Relaxed structures: IrAl

Hydrostatic pressure was applied to IrAl. The atoms and the lattice relaxed at each pressure.

IrAl (Pm-3m), at 2 GPa, relaxed in PBEsol (our DFT code):
{"group": "Pm-3m", "cell": {"a": 2.981}, "sites": [["Al", "1a", 0, 0, 0], ["Ir", "1b", 0.5, 0.5, 0.5]]}

IrAl (Pm-3m), at 2 GPa, relaxed in AM05 (VASP):
{"group": "Pm-3m", "cell": {"a": 2.979}, "sites": [["Al", "1a", 0, 0, 0], ["Ir", "1b", 0.5, 0.5, 0.5]]}

IrAl (Pm-3m), at 4 GPa, relaxed in PBEsol (our DFT code):
{"group": "Pm-3m", "cell": {"a": 2.974}, "sites": [["Al", "1a", 0, 0, 0], ["Ir", "1b", 0.5, 0.5, 0.5]]}

IrAl (Pm-3m), at 4 GPa, relaxed in AM05 (VASP):
{"group": "Pm-3m", "cell": {"a": 2.971}, "sites": [["Al", "1a", 0, 0, 0], ["Ir", "1b", 0.5, 0.5, 0.5]]}

IrAl (Pm-3m), at 6 GPa, relaxed in PBEsol (our DFT code):
{"group": "Pm-3m", "cell": {"a": 2.966}, "sites": [["Al", "1a", 0, 0, 0], ["Ir", "1b", 0.5, 0.5, 0.5]]}

IrAl (Pm-3m), at 6 GPa, relaxed in AM05 (VASP):
{"group": "Pm-3m", "cell": {"a": 2.964}, "sites": [["Al", "1a", 0, 0, 0], ["Ir", "1b", 0.5, 0.5, 0.5]]}

IrAl (Pm-3m), at 8 GPa, relaxed in PBEsol (our DFT code):
{"group": "Pm-3m", "cell": {"a": 2.959}, "sites": [["Al", "1a", 0, 0, 0], ["Ir", "1b", 0.5, 0.5, 0.5]]}

IrAl (Pm-3m), at 8 GPa, relaxed in AM05 (VASP):
{"group": "Pm-3m", "cell": {"a": 2.957}, "sites": [["Al", "1a", 0, 0, 0], ["Ir", "1b", 0.5, 0.5, 0.5]]}
